AlWMo2 (P4/mmm)

AlWMo2 was built from TiWMo2 (P4/mmm; itself made from Mo by substitution) by replacing Ti by Al.

The DFT code relaxed the cell in PBEsol, with the DFT code's soft PAW datasets, plane waves to 420 eV, Gaussian smearing of 0.1 eV. A copy was also relaxed with the machine-learned potential MACE-MPA-0.

Computing times, on virtual CPUs of a shared Intel Xeon (Granite Rapids) server
Method | k-points | One run
PBEsol | 8×8×11 | 19 s on 1 CPU
MACE-MPA-0 | n/a | under 1 s on 1 CPU
One run is the wall time to compute the 4-atom cell from scratch, at fixed geometry with those k-points, plus any analysis of its bands, orbitals and charges, which differs between methods.

The plasma energy is the unscreened one, from the bands' slopes on the Fermi surface, which was sampled on a fine grid of its own, and not on the k-mesh. It is not the plasmon's energy, which is shifted by transitions between bands. Among metals that have been measured, Drude fits to optical data mostly come within 10% of such values for simple and noble metals. They are up to about 40% lower for transition metals and their compounds, and lower still for strongly correlated ones. The mean over directions is a root mean square. Spin-orbit coupling can matter with W: in tests on metals with 5d elements, it lowered the plasma energy by 5% typically and 17% at most. The resistivity is only the part that phonons cause in a perfect, ordered crystal, by the Boltzmann equation with harmonic phonons and no thermal expansion. In tests, half of 39 compounds measured 1.2 to 2 times PBEsol's, in part from their defects. A third measured more, carbides often several times as much, and a few somewhat less. Spin-orbit coupling is left out, and can matter with W: in tests with Ta, W, Re, Ir and Pt, leaving it out put the resistivity 4 to 36% low. The mean over directions is the inverse of the mean conductivity, and is near a polycrystal's value.

Property | PBEsol | MACE-MPA-0
Formation energy (eV/atom) | 0.021 | −0.016
Volume per atom (Å³) | 15.16 | 15.35
Resistivity from phonons at 300 K (mean over directions), in μΩ cm | 20.18 | n/a
Drude plasma energy (mean over directions), in eV | 6.16 | n/a

It has no band gap in PBEsol, and the states at the Fermi level are mainly Mo d.

At 0 K, PBEsol finds no imaginary vibration in a supercell of 108 atoms. In PBEsol it is unstable against its elements.

data_AlWMo2
_symmetry_space_group_name_H-M 'P4/mmm'
_symmetry_Int_Tables_number 123
_cell_length_a 4.335
_cell_length_b 4.335
_cell_length_c 3.228
_cell_angle_alpha 90
_cell_angle_beta 90
_cell_angle_gamma 90
loop_
_atom_site_label
_atom_site_fract_x
_atom_site_fract_y
_atom_site_fract_z
Al1 0 0 0
Mo1 0 0.5 0.5
W1 0.5 0.5 0